Relaxed structures: W2HfSnS8

In W2HfSnS8, every S atom was replaced by Se or Te. Each began in the structure of W2HfSnS8, and the atoms and the lattice relaxed within its symmetry.

W2HfSnSe8 (C2/m), held on the lattice of W2HfSnS8, relaxed in PBEsol:
{"group": "C2/m", "cell": {"a": 11.928, "b": 6.583, "c": 7.55, "beta": 122.51}, "sites": [["Hf", "2d", 0, 0.5, 0.5], ["Se", "4i", 0.2366, 0, 0.7402], ["Se", "4i", 0.2431, 0, 0.2374], ["Se", "8j", 0.0015, 0.22, 0.2585], ["Sn", "2b", 0, 0.5, 0], ["W", "4f", 0.25, 0.25, 0.5]]}
